Relaxed structures: La3YBi4

Shear strain was applied to La3YBi4 between [100] and [001]. The strain is the decrease of the right angle between them, in hundredths of a radian. Indices refer to the conventional cell of the ordered crystal (Cmmm). On the cubic axes of the simpler crystal in which Y and La aren't told apart, [001] is of the type <110> and [100] is of the type <110>. Only the atoms relaxed in the strained cells.

La3YBi4 (Cmmm), relaxed in BEEF-vdW (VASP):
{"group": "Cmmm", "cell": {"a": 9.366, "b": 13.244, "c": 4.685}, "sites": [["Bi", "4h", 0.2417, 0.5, 0.5], ["Bi", "4i", 0, 0.2542, 0], ["La", "2a", 0, 0, 0], ["La", "4f", 0.25, 0.25, 0.5], ["Y", "2b", 0, 0.5, 0]]}

La3YBi4 (Cmmm), relaxed in r2SCAN+SOC (our DFT code):
{"group": "Cmmm", "cell": {"a": 9.285, "b": 13.13, "c": 4.644}, "sites": [["Bi", "4h", 0.2415, 0.5, 0.5], ["Bi", "4i", 0, 0.2543, 0], ["La", "2a", 0, 0, 0], ["La", "4f", 0.25, 0.25, 0.5], ["Y", "2b", 0, 0.5, 0]]}

La3YBi4 (Cmmm), relaxed in vdW-DF-cx (SIESTA):
{"group": "Cmmm", "cell": {"a": 9.187, "b": 12.998, "c": 4.6}, "sites": [["Bi", "4h", 0.2412, 0.5, 0.5], ["Bi", "4i", 0, 0.2545, 0], ["La", "2a", 0, 0, 0], ["La", "4f", 0.25, 0.25, 0.5], ["Y", "2b", 0, 0.5, 0]]}

La3YBi4 (Cmmm), +2.25% shear strain between [100] and [001], relaxed in r2SCAN (our DFT code):
{"group": "C2/m", "cell": {"a": 9.304, "b": 13.157, "c": 4.656, "beta": 91.29}, "sites": [["Bi", "4g", 0, 0.2542, 0], ["Bi", "4i", 0.2417, 0.5, 0.4996], ["La", "2a", 0, 0, 0], ["La", "4f", 0.25, 0.25, 0.5], ["Y", "2b", 0, 0.5, 0]]}

La3YBi4 (Cmmm), +2.25% shear strain between [100] and [001], relaxed in PBEsol (our DFT code):
{"group": "C2/m", "cell": {"a": 9.159, "b": 12.958, "c": 4.587, "beta": 91.29}, "sites": [["Bi", "4g", 0, 0.2542, 0], ["Bi", "4i", 0.2418, 0.5, 0.4996], ["La", "2a", 0, 0, 0], ["La", "4f", 0.25, 0.25, 0.5], ["Y", "2b", 0, 0.5, 0]]}

La3YBi4 (Cmmm), +2.25% shear strain between [100] and [001], relaxed in BEEF-vdW (VASP):
{"group": "C2/m", "cell": {"a": 9.365, "b": 13.244, "c": 4.686, "beta": 91.29}, "sites": [["Bi", "4g", 0, 0.2542, 0], ["Bi", "4i", 0.2417, 0.5, 0.4996], ["La", "2a", 0, 0, 0], ["La", "4f", 0.25, 0.25, 0.5], ["Y", "2b", 0, 0.5, 0]]}

La3YBi4 (Cmmm), +2.25% shear strain between [100] and [001], relaxed in r2SCAN+SOC (our DFT code):
{"group": "C2/m", "cell": {"a": 9.285, "b": 13.13, "c": 4.645, "beta": 91.29}, "sites": [["Bi", "4g", 0, 0.2543, 0], ["Bi", "4i", 0.2415, 0.5, 0.4996], ["La", "2a", 0, 0, 0], ["La", "4f", 0.25, 0.25, 0.5], ["Y", "2b", 0, 0.5, 0]]}

La3YBi4 (Cmmm), +2.25% shear strain between [100] and [001], relaxed in HSE06 (our DFT code):
{"group": "C2/m", "cell": {"a": 9.265, "b": 13.102, "c": 4.639, "beta": 91.29}, "sites": [["Bi", "4g", 0, 0.2542, 0], ["Bi", "4i", 0.2416, 0.5, 0.4995], ["La", "2a", 0, 0, 0], ["La", "4f", 0.25, 0.25, 0.5], ["Y", "2b", 0, 0.5, 0]]}

La3YBi4 (Cmmm), +2.25% shear strain between [100] and [001], relaxed in vdW-DF-cx (SIESTA):
{"group": "C2/m", "cell": {"a": 9.188, "b": 12.998, "c": 4.6, "beta": 91.29}, "sites": [["Bi", "4g", 0, 0.2544, 0], ["Bi", "4i", 0.2413, 0.5, 0.4997], ["La", "2a", 0, 0, 0], ["La", "4f", 0.25, 0.25, 0.5], ["Y", "2b", 0, 0.5, 0]]}

La3YBi4 (Cmmm), +4.5% shear strain between [100] and [001], relaxed in r2SCAN (our DFT code):
{"group": "C2/m", "cell": {"a": 9.306, "b": 13.157, "c": 4.656, "beta": 92.58}, "sites": [["Bi", "4g", 0, 0.2542, 0], ["Bi", "4i", 0.2417, 0.5, 0.4991], ["La", "2a", 0, 0, 0], ["La", "4f", 0.25, 0.25, 0.5], ["Y", "2b", 0, 0.5, 0]]}

La3YBi4 (Cmmm), +4.5% shear strain between [100] and [001], relaxed in PBEsol (our DFT code):
{"group": "C2/m", "cell": {"a": 9.16, "b": 12.958, "c": 4.587, "beta": 92.58}, "sites": [["Bi", "4g", 0, 0.2542, 0], ["Bi", "4i", 0.2418, 0.5, 0.4992], ["La", "2a", 0, 0, 0], ["La", "4f", 0.25, 0.25, 0.5], ["Y", "2b", 0, 0.5, 0]]}

La3YBi4 (Cmmm), +4.5% shear strain between [100] and [001], relaxed in BEEF-vdW (VASP):
{"group": "C2/m", "cell": {"a": 9.367, "b": 13.244, "c": 4.687, "beta": 92.58}, "sites": [["Bi", "4g", 0, 0.2542, 0], ["Bi", "4i", 0.2417, 0.5, 0.4993], ["La", "2a", 0, 0, 0], ["La", "4f", 0.25, 0.25, 0.5], ["Y", "2b", 0, 0.5, 0]]}

La3YBi4 (Cmmm), +4.5% shear strain between [100] and [001], relaxed in r2SCAN+SOC (our DFT code):
{"group": "C2/m", "cell": {"a": 9.287, "b": 13.13, "c": 4.646, "beta": 92.58}, "sites": [["Bi", "4g", 0, 0.2543, 0], ["Bi", "4i", 0.2415, 0.5, 0.4991], ["La", "2a", 0, 0, 0], ["La", "4f", 0.25, 0.25, 0.5], ["Y", "2b", 0, 0.5, 0]]}

La3YBi4 (Cmmm), +4.5% shear strain between [100] and [001], relaxed in HSE06 (our DFT code):
{"group": "C2/m", "cell": {"a": 9.266, "b": 13.102, "c": 4.64, "beta": 92.58}, "sites": [["Bi", "4g", 0, 0.2542, 0], ["Bi", "4i", 0.2416, 0.5, 0.499], ["La", "2a", 0, 0, 0], ["La", "4f", 0.25, 0.25, 0.5], ["Y", "2b", 0, 0.5, 0]]}

La3YBi4 (Cmmm), +4.5% shear strain between [100] and [001], relaxed in vdW-DF-cx (SIESTA):
{"group": "C2/m", "cell": {"a": 9.19, "b": 12.998, "c": 4.601, "beta": 92.58}, "sites": [["Bi", "4g", 0, 0.2545, 0], ["Bi", "4i", 0.2413, 0.5, 0.4992], ["La", "2a", 0, 0, 0], ["La", "4f", 0.25, 0.25, 0.5], ["Y", "2b", 0, 0.5, 0]]}

La3YBi4 (Cmmm), +6.75% shear strain between [100] and [001], relaxed in r2SCAN (our DFT code):
{"group": "C2/m", "cell": {"a": 9.309, "b": 13.157, "c": 4.658, "beta": 93.87}, "sites": [["Bi", "4g", 0, 0.2542, 0], ["Bi", "4i", 0.2418, 0.5, 0.4987], ["La", "2a", 0, 0, 0], ["La", "4f", 0.25, 0.25, 0.5], ["Y", "2b", 0, 0.5, 0]]}

La3YBi4 (Cmmm), +6.75% shear strain between [100] and [001], relaxed in PBEsol (our DFT code):
{"group": "C2/m", "cell": {"a": 9.163, "b": 12.958, "c": 4.589, "beta": 93.87}, "sites": [["Bi", "4g", 0, 0.2542, 0], ["Bi", "4i", 0.2418, 0.5, 0.4988], ["La", "2a", 0, 0, 0], ["La", "4f", 0.25, 0.25, 0.5], ["Y", "2b", 0, 0.5, 0]]}

La3YBi4 (Cmmm), +6.75% shear strain between [100] and [001], relaxed in BEEF-vdW (VASP):
{"group": "C2/m", "cell": {"a": 9.37, "b": 13.244, "c": 4.689, "beta": 93.87}, "sites": [["Bi", "4g", 0, 0.2543, 0], ["Bi", "4i", 0.2418, 0.5, 0.4989], ["La", "2a", 0, 0, 0], ["La", "4f", 0.25, 0.25, 0.5], ["Y", "2b", 0, 0.5, 0]]}

La3YBi4 (Cmmm), +6.75% shear strain between [100] and [001], relaxed in r2SCAN+SOC (our DFT code):
{"group": "C2/m", "cell": {"a": 9.29, "b": 13.13, "c": 4.648, "beta": 93.87}, "sites": [["Bi", "4g", 0, 0.2544, 0], ["Bi", "4i", 0.2415, 0.5, 0.4987], ["La", "2a", 0, 0, 0], ["La", "4f", 0.25, 0.25, 0.5], ["Y", "2b", 0, 0.5, 0]]}

La3YBi4 (Cmmm), +6.75% shear strain between [100] and [001], relaxed in HSE06 (our DFT code):
{"group": "C2/m", "cell": {"a": 9.269, "b": 13.102, "c": 4.641, "beta": 93.87}, "sites": [["Bi", "4g", 0, 0.2542, 0], ["Bi", "4i", 0.2417, 0.5, 0.4986], ["La", "2a", 0, 0, 0], ["La", "4f", 0.25, 0.25, 0.5], ["Y", "2b", 0, 0.5, 0]]}

La3YBi4 (Cmmm), +6.75% shear strain between [100] and [001], relaxed in vdW-DF-cx (SIESTA):
{"group": "C2/m", "cell": {"a": 9.193, "b": 12.998, "c": 4.602, "beta": 93.87}, "sites": [["Bi", "4g", 0, 0.2545, 0], ["Bi", "4i", 0.2413, 0.5, 0.4991], ["La", "2a", 0, 0, 0], ["La", "4f", 0.25, 0.25, 0.5], ["Y", "2b", 0, 0.5, 0]]}
